NaInB2C2 (P-3m1)

This crystal was modelled from LiInB2C2 (P-3m1; itself made from LiBC by substitution) by replacing Li by Na.

Structure relaxed by PBEsol in the program GPAW. Relaxed separately: the machine-learned potential PET-OMat-S.

Computing times, on virtual CPUs of a shared server
Method | k-points | One run
PBEsol (GPAW) | 16×16×5 | 93 s on 2 CPUs
PET-OMat-S | n/a | under 1 s on 1 CPU
One run is the wall time to compute the 6-atom cell from scratch, at fixed geometry with those k-points, plus any analysis of its bands, orbitals and charges, which differs between methods.

A machine-learned potential finds that this structure, once disturbed, distorts and gains at least 94 meV per atom. The density of states is a broadened average over interpolated bands, and can be 20% or more from the value at the Fermi level itself. The formation energy's elemental references include diamond-cubic C.

The crystal is trigonal (P-3m1). Its primitive cell in JSON:
{"lattice_angstrom": [[2.8204, 0.0, 0.0], [-1.4102, 2.4425, 0.0], [0.0, 0.0, 9.4353]], "species": ["Na", "B", "B", "C", "C", "In"], "fractional": [[0.0, 0.0, 0.5], [0.3333, 0.6667, 0.2764], [0.6667, 0.3333, 0.7236], [0.3333, 0.6667, 0.7202], [0.6667, 0.3333, 0.2798], [0.0, 0.0, 0.0]]}

At 0 K, PET-OMat-S finds it unstable against strain. In PBEsol it is unstable against its elements.

Formation energy (eV/atom): PBEsol gives 0.223, PET-OMat-S gives 0.183
Volume per atom (Å³): PBEsol gives 10.83, PET-OMat-S gives 11.15
Density of states at E_F (states/eV per atom): PBEsol gives 0.25

It has no band gap in PBEsol.